Relaxed structures: Cd5Zn3S8

One point defect at a time was put into Cd5Zn3S8: Zn vacancy (site 2 of 3); Zn vacancy (site 3 of 3); Cd vacancy (site 4 of 5). The perfect cell has 48 atoms. Its lattice was held, and the atoms relaxed.

Cd5Zn3S8 (P3m1), relaxed in r2SCAN:
{"group": "P3m1", "cell": {"a": 4.011, "c": 26.586}, "sites": [["Cd", "1b", "1/3", "2/3", 0.113], ["Cd", "1b", "1/3", "2/3", 0.3763], ["Cd", "1b", "1/3", "2/3", 0.6397], ["Cd", "1c", "2/3", "1/3", 0.2446], ["Cd", "1c", "2/3", "1/3", 0.5079], ["S", "1b", "1/3", "2/3", 0.2081], ["S", "1b", "1/3", "2/3", 0.4714], ["S", "1b", "1/3", "2/3", 0.7352], ["S", "1b", "1/3", "2/3", 0.9633], ["S", "1c", "2/3", "1/3", 0.0767], ["S", "1c", "2/3", "1/3", 0.3397], ["S", "1c", "2/3", "1/3", 0.603], ["S", "1c", "2/3", "1/3", 0.8493], ["Zn", "1b", "1/3", "2/3", 0.8754], ["Zn", "1c", "2/3", "1/3", 0.7614], ["Zn", "1c", "2/3", "1/3", 0.9891]]}

Cd5Zn3S8 (P3m1), relaxed in PBEsol:
{"group": "P3m1", "cell": {"a": 3.979, "c": 26.356}, "sites": [["Cd", "1b", "1/3", "2/3", 0.1133], ["Cd", "1b", "1/3", "2/3", 0.3763], ["Cd", "1b", "1/3", "2/3", 0.6394], ["Cd", "1c", "2/3", "1/3", 0.2448], ["Cd", "1c", "2/3", "1/3", 0.5078], ["S", "1b", "1/3", "2/3", 0.2084], ["S", "1b", "1/3", "2/3", 0.4713], ["S", "1b", "1/3", "2/3", 0.7349], ["S", "1b", "1/3", "2/3", 0.9635], ["S", "1c", "2/3", "1/3", 0.0771], ["S", "1c", "2/3", "1/3", 0.3398], ["S", "1c", "2/3", "1/3", 0.6028], ["S", "1c", "2/3", "1/3", 0.8492], ["Zn", "1b", "1/3", "2/3", 0.8752], ["Zn", "1c", "2/3", "1/3", 0.7609], ["Zn", "1c", "2/3", "1/3", 0.9892]]}

A neutral Zn vacancy (site 2 of 3) in Cd5Zn3S8 (P3m1), 48-atom cell, relaxed in r2SCAN:
{"group": "P31m", "cell": {"a": 6.947, "c": 26.586}, "sites": [["Cd", "1a", 0, 0, 0.3569], ["Cd", "1a", 0, 0, 0.6243], ["Cd", "1a", 0, 0, 0.8874], ["Cd", "2b", "1/3", "2/3", 0.36], ["Cd", "2b", "1/3", "2/3", 0.6233], ["Cd", "2b", "1/3", "2/3", 0.8887], ["Cd", "3c", 0, 0.6656, 0.7558], ["Cd", "3c", 0, 0.6679, 0.4914], ["S", "1a", 0, 0, 0.038], ["S", "1a", 0, 0, 0.2619], ["S", "1a", 0, 0, 0.5293], ["S", "1a", 0, 0, 0.7921], ["S", "2b", "1/3", "2/3", 0.0358], ["S", "2b", "1/3", "2/3", 0.265], ["S", "2b", "1/3", "2/3", 0.5284], ["S", "2b", "1/3", "2/3", 0.7931], ["S", "3c", 0, 0.6399, 0.1501], ["S", "3c", 0, 0.6658, 0.6608], ["S", "3c", 0, 0.668, 0.9242], ["S", "3c", 0, 0.6693, 0.3966], ["Zn", "2b", "1/3", "2/3", 0.1245], ["Zn", "3c", 0, 0.6636, 0.2361], ["Zn", "3c", 0, 0.6742, 0.0136]]}

A neutral Zn vacancy (site 2 of 3) in Cd5Zn3S8 (P3m1), 48-atom cell, relaxed in PBEsol:
{"group": "P31m", "cell": {"a": 6.891, "c": 26.356}, "sites": [["Cd", "1a", 0, 0, 0.3571], ["Cd", "1a", 0, 0, 0.6241], ["Cd", "1a", 0, 0, 0.8872], ["Cd", "2b", "1/3", "2/3", 0.3598], ["Cd", "2b", "1/3", "2/3", 0.6233], ["Cd", "2b", "1/3", "2/3", 0.8887], ["Cd", "3c", 0, 0.6655, 0.7558], ["Cd", "3c", 0, 0.6677, 0.4913], ["S", "1a", 0, 0, 0.0394], ["S", "1a", 0, 0, 0.2622], ["S", "1a", 0, 0, 0.5292], ["S", "1a", 0, 0, 0.792], ["S", "2b", "1/3", "2/3", 0.0358], ["S", "2b", "1/3", "2/3", 0.2648], ["S", "2b", "1/3", "2/3", 0.5284], ["S", "2b", "1/3", "2/3", 0.7931], ["S", "3c", 0, 0.6449, 0.1496], ["S", "3c", 0, 0.6659, 0.6607], ["S", "3c", 0, 0.6682, 0.9242], ["S", "3c", 0, 0.6689, 0.3966], ["Zn", "2b", "1/3", "2/3", 0.125], ["Zn", "3c", 0, 0.6639, 0.236], ["Zn", "3c", 0, 0.675, 0.0139]]}

A neutral Zn vacancy (site 3 of 3) in Cd5Zn3S8 (P3m1), 48-atom cell, relaxed in r2SCAN:
{"group": "P31m", "cell": {"a": 6.947, "c": 26.586}, "sites": [["Cd", "1a", 0, 0, 0.4892], ["Cd", "1a", 0, 0, 0.756], ["Cd", "2b", "1/3", "2/3", 0.4915], ["Cd", "2b", "1/3", "2/3", 0.7552], ["Cd", "3c", 0, 0.3323, 0.6232], ["Cd", "3c", 0, 0.3337, 0.8879], ["Cd", "3c", 0, 0.336, 0.3572], ["S", "1a", 0, 0, 0.1509], ["S", "1a", 0, 0, 0.3945], ["S", "1a", 0, 0, 0.6609], ["S", "1a", 0, 0, 0.9239], ["S", "2b", "1/3", "2/3", 0.1496], ["S", "2b", "1/3", "2/3", 0.397], ["S", "2b", "1/3", "2/3", 0.6603], ["S", "2b", "1/3", "2/3", 0.9244], ["S", "3c", 0, 0.3313, 0.5284], ["S", "3c", 0, 0.3329, 0.0373], ["S", "3c", 0, 0.334, 0.7926], ["S", "3c", 0, 0.3606, 0.2641], ["Zn", "1a", 0, 0, 0.0124], ["Zn", "2b", "1/3", "2/3", 0.0128], ["Zn", "2b", "1/3", "2/3", 0.2384], ["Zn", "3c", 0, 0.3264, 0.127]]}

A neutral Zn vacancy (site 3 of 3) in Cd5Zn3S8 (P3m1), 48-atom cell, relaxed in PBEsol:
{"group": "P31m", "cell": {"a": 6.891, "c": 26.356}, "sites": [["Cd", "1a", 0, 0, 0.4891], ["Cd", "1a", 0, 0, 0.7558], ["Cd", "2b", "1/3", "2/3", 0.4912], ["Cd", "2b", "1/3", "2/3", 0.7551], ["Cd", "3c", 0, 0.3324, 0.623], ["Cd", "3c", 0, 0.3337, 0.8877], ["Cd", "3c", 0, 0.3359, 0.357], ["S", "1a", 0, 0, 0.1524], ["S", "1a", 0, 0, 0.3946], ["S", "1a", 0, 0, 0.6607], ["S", "1a", 0, 0, 0.9237], ["S", "2b", "1/3", "2/3", 0.15], ["S", "2b", "1/3", "2/3", 0.3968], ["S", "2b", "1/3", "2/3", 0.6601], ["S", "2b", "1/3", "2/3", 0.9242], ["S", "3c", 0, 0.3315, 0.5282], ["S", "3c", 0, 0.3328, 0.0375], ["S", "3c", 0, 0.334, 0.7923], ["S", "3c", 0, 0.355, 0.2638], ["Zn", "1a", 0, 0, 0.0126], ["Zn", "2b", "1/3", "2/3", 0.013], ["Zn", "2b", "1/3", "2/3", 0.2392], ["Zn", "3c", 0, 0.3259, 0.1275]]}

A neutral Cd vacancy (site 4 of 5) in Cd5Zn3S8 (P3m1), 48-atom cell, relaxed in r2SCAN:
{"group": "P31m", "cell": {"a": 6.947, "c": 26.586}, "sites": [["Cd", "1a", 0, 0, 0.6224], ["Cd", "1a", 0, 0, 0.887], ["Cd", "2b", "1/3", "2/3", 0.3644], ["Cd", "2b", "1/3", "2/3", 0.6199], ["Cd", "2b", "1/3", "2/3", 0.8873], ["Cd", "3c", 0, 0.666, 0.754], ["Cd", "3c", 0, 0.6706, 0.4864], ["S", "1a", 0, 0, 0.0385], ["S", "1a", 0, 0, 0.2659], ["S", "1a", 0, 0, 0.5278], ["S", "1a", 0, 0, 0.7915], ["S", "2b", "1/3", "2/3", 0.0386], ["S", "2b", "1/3", "2/3", 0.2667], ["S", "2b", "1/3", "2/3", 0.525], ["S", "2b", "1/3", "2/3", 0.7919], ["S", "3c", 0, 0.6646, 0.6588], ["S", "3c", 0, 0.6665, 0.1528], ["S", "3c", 0, 0.6668, 0.9243], ["S", "3c", 0, 0.6933, 0.3928], ["Zn", "1a", 0, 0, 0.1276], ["Zn", "2b", "1/3", "2/3", 0.1277], ["Zn", "3c", 0, 0.667, 0.0126], ["Zn", "3c", 0, 0.6722, 0.2429]]}

A neutral Cd vacancy (site 4 of 5) in Cd5Zn3S8 (P3m1), 48-atom cell, relaxed in PBEsol:
{"group": "P31m", "cell": {"a": 6.891, "c": 26.356}, "sites": [["Cd", "1a", 0, 0, 0.622], ["Cd", "1a", 0, 0, 0.8866], ["Cd", "2b", "1/3", "2/3", 0.3654], ["Cd", "2b", "1/3", "2/3", 0.6193], ["Cd", "2b", "1/3", "2/3", 0.887], ["Cd", "3c", 0, 0.6659, 0.7536], ["Cd", "3c", 0, 0.6707, 0.4859], ["S", "1a", 0, 0, 0.0386], ["S", "1a", 0, 0, 0.2675], ["S", "1a", 0, 0, 0.5274], ["S", "1a", 0, 0, 0.791], ["S", "2b", "1/3", "2/3", 0.0387], ["S", "2b", "1/3", "2/3", 0.2676], ["S", "2b", "1/3", "2/3", 0.5244], ["S", "2b", "1/3", "2/3", 0.7915], ["S", "3c", 0, 0.6644, 0.6584], ["S", "3c", 0, 0.6666, 0.1534], ["S", "3c", 0, 0.6669, 0.9239], ["S", "3c", 0, 0.6979, 0.3923], ["Zn", "1a", 0, 0, 0.1282], ["Zn", "2b", "1/3", "2/3", 0.1282], ["Zn", "3c", 0, 0.667, 0.0127], ["Zn", "3c", 0, 0.6724, 0.2439]]}
